Relaxed structures: Na3SmBr6

Films of Na3SmBr6 with (11-20) faces were cut to different thicknesses. Each has the bulk's composition, and bare surfaces. The in-plane lattice was held at the bulk's, and all atoms relaxed.

Na3SmBr6 (R-3), spin-polarized, relaxed in r2SCAN (VASP):
{"group": "R-3", "cell": {"a": 7.336, "c": 20.548}, "sites": [["Br", "18f", 0.0179, 0.3146, 0.5867], ["Na", "3a", 0, 0, 0], ["Na", "6c", 0, 0, 0.3118], ["Sm", "3b", 0, 0, 0.5]]}

The (11-20) surface of Na3SmBr6 (R-3), 3.7 Å film, spin-polarized, relaxed in PBEsol (our DFT code):
10
Lattice="10.8615 0 0 -0.8416 7.9277 0 0 0 15.9224" pbc="T T F"
Br 0.079 5.559 5.714
Br 9.747 1.523 6.608
Na 1.393 0.185 6.955
Br 2.407 2.912 7.773
Sm -0.421 3.964 7.961
Na 5.01 3.964 7.961
Br 7.613 5.016 8.149
Na 8.627 7.743 8.968
Br 0.273 6.404 9.315
Br 9.941 2.369 10.208

The (11-20) surface of Na3SmBr6 (R-3), 3.7 Å film, spin-polarized, relaxed in r2SCAN (our DFT code):
10
Lattice="10.9155 -0.0928 0 -0.9135 8.0063 0 0 0 15.9224" pbc="T T F"
Br 0.064 5.578 5.668
Br 9.753 1.416 6.633
Na 1.361 0.16 6.886
Br 2.367 2.922 7.792
Sm -0.457 4.003 7.961
Na 5.001 3.957 7.961
Br 7.635 4.991 8.13
Na 8.641 7.754 9.036
Br 0.249 6.497 9.289
Br 9.938 2.336 10.254

The (11-20) surface of Na3SmBr6 (R-3), 7.4 Å film, spin-polarized, relaxed in PBEsol (our DFT code):
20
Lattice="10.8615 0 0 -0.8416 7.9277 0 0 0 19.6107" pbc="T T F"
Br 0.217 6.159 7.049
Br 8.141 3.858 7.22
Na 8.208 6.669 7.678
Br 4.888 0.624 8.001
Na 5.486 3.338 8.233
Na 2.083 0.608 8.283
Br 2.473 3.562 8.442
Br 10.142 1.224 8.506
Sm -0.328 4.018 8.82
Br 5.833 5.959 9.211
Br 9.197 5.933 10.4
Sm 4.496 7.873 10.791
Br 5.729 2.739 11.105
Br 2.537 0.402 11.169
Na 2.927 3.356 11.328
Na 10.385 0.626 11.378
Br 0.122 3.34 11.61
Na 6.822 5.222 11.933
Br 7.731 0.106 12.391
Br 3.951 5.732 12.562
